Relaxed structures: CaZnO2

In CaZnO2, a fraction x of the O atoms was replaced by S. Every composition used one cell of 8 atoms with 4 of these sites, and the atoms and the lattice relaxed.

CaZnO2 (Pmmn), unstable to distortion according to a learned potential, relaxed in PBEsol (Quantum ESPRESSO):
{"group": "Pmmn", "origin": 2, "cell": {"a": 3.166, "b": 4.639, "c": 6.267}, "sites": [["Ca", "2a", 0.25, 0.25, 0.8578], ["O", "2b", 0.25, 0.75, 0.4039], ["O", "2b", 0.25, 0.75, 0.8632], ["Zn", "2a", 0.25, 0.25, 0.3772]]}

CaZnO2 (Pmmn), unstable to distortion according to a learned potential, relaxed in WC (SIESTA):
{"group": "Pmmn", "origin": 2, "cell": {"a": 3.17, "b": 4.627, "c": 6.298}, "sites": [["Ca", "2a", 0.25, 0.25, 0.8592], ["O", "2b", 0.25, 0.75, 0.4025], ["O", "2b", 0.25, 0.75, 0.8623], ["Zn", "2a", 0.25, 0.25, 0.3787]]}

Ca2Zn2SO3 (Pmm2), unstable to distortion according to a learned potential, relaxed in WC (SIESTA):
{"group": "Pmm2", "cell": {"a": 3.254, "b": 5.092, "c": 6.621}, "sites": [["Ca", "1a", 0, 0, 0.1408], ["Ca", "1d", 0.5, 0.5, 0.8277], ["O", "1b", 0, 0.5, 0.5995], ["O", "1c", 0.5, 0, 0.4119], ["O", "1c", 0.5, 0, 0.8515], ["S", "1b", 0, 0.5, 0.1452], ["Zn", "1a", 0, 0, 0.6199], ["Zn", "1d", 0.5, 0.5, 0.4036]]}

CaZnSO (Pmm2), unstable to distortion according to a learned potential, relaxed in WC (SIESTA):
{"group": "Pmm2", "cell": {"a": 3.608, "b": 4.845, "c": 7.685}, "sites": [["Ca", "1a", 0, 0, 0.0906], ["Ca", "1d", 0.5, 0.5, 0.8805], ["O", "1c", 0.5, 0, 0.404], ["O", "1c", 0.5, 0, 0.9272], ["S", "1b", 0, 0.5, 0.1811], ["S", "1b", 0, 0.5, 0.6131], ["Zn", "1a", 0, 0, 0.5149], ["Zn", "1d", 0.5, 0.5, 0.3887]]}

Ca2Zn2S3O (Pmm2), unstable to distortion according to a learned potential, relaxed in WC (SIESTA):
{"group": "Pmm2", "cell": {"a": 3.574, "b": 5.378, "c": 7.322}, "sites": [["Ca", "1a", 0, 0, 0.1986], ["Ca", "1d", 0.5, 0.5, 0.8569], ["O", "1c", 0.5, 0, 0.3946], ["S", "1b", 0, 0.5, 0.1383], ["S", "1b", 0, 0.5, 0.5813], ["S", "1c", 0.5, 0, 0.8501], ["Zn", "1a", 0, 0, 0.6124], ["Zn", "1d", 0.5, 0.5, 0.3679]]}

CaZnS2 (Pmmn), unstable to distortion according to a learned potential, relaxed in WC (SIESTA):
{"group": "Pmmn", "origin": 2, "cell": {"a": 3.761, "b": 5.46, "c": 7.482}, "sites": [["Ca", "2a", 0.25, 0.25, 0.8583], ["S", "2b", 0.25, 0.75, 0.4071], ["S", "2b", 0.25, 0.75, 0.861], ["Zn", "2a", 0.25, 0.25, 0.373]]}
